Cs4Hg2TeS3 (Pm)

Cs4Hg2TeS3 was modelled from Cs2HgSe2 (Pbam) by replacing Se by S, then replacing 25% of the S by Te in an ordered pattern.

Method
PBEsol: plane-wave DFT (GPAW), gave the structure
PET-MAD-S 1.6: machine-learned potential, relaxed for itself

Computing times, on virtual CPUs of a shared server
Method | k-points | One run
PBEsol (GPAW) | 3×3×6 | 2.9 min on 2 CPUs
PET-MAD-S 1.6 | n/a | under 1 s on 1 CPU
One run is the wall time to compute the 10-atom cell from scratch, at fixed geometry with those k-points, plus any analysis of its bands, orbitals and charges, which differs between methods.

A machine-learned potential finds that this structure, once disturbed, distorts and gains at least 6 meV per atom. Spin-orbit coupling is left out of the properties listed below, though the crystal holds Hg and Te. The formation energy's elemental references include the S8 molecule.

Properties
Property | PBEsol | PET-MAD-S 1.6
Band gap (eV) | 1.76 | n/a
Formation energy (eV/atom) | −0.856 | −1.022
Volume per atom (Å³) | 38.71 | 40.18
Bulk modulus (GPa) | n/a | 14
Harmonic-mean electron mass (m_e) | 0.495 | n/a

In PBEsol the gap is direct; the valence edge is mainly Te p.

Stability
At 0 K, PET-MAD-S 1.6 finds no imaginary vibration in a supercell of 40 atoms.

Structure
Monoclinic, Pm (No. 6), with a = 8.121 Å, b = 4.648 Å, c = 10.258 Å, β = 91.5°
Te 1a (0.776, 0, 0.6007)
S 1a (0.224, 0, 0.3967), 1a (0.257, 0, 0.9139), 1a (0.737, 0, 0.0903)
Cs 1b (0.596, 1/2, 0.8528), 1b (0.390, 1/2, 0.1700), 1b (0.134, 1/2, 0.6655), 1b (0.905, 1/2, 0.3195)
Hg 1a (0.486, 0, 0.4928), 1a (0.995, 0, 0.9979)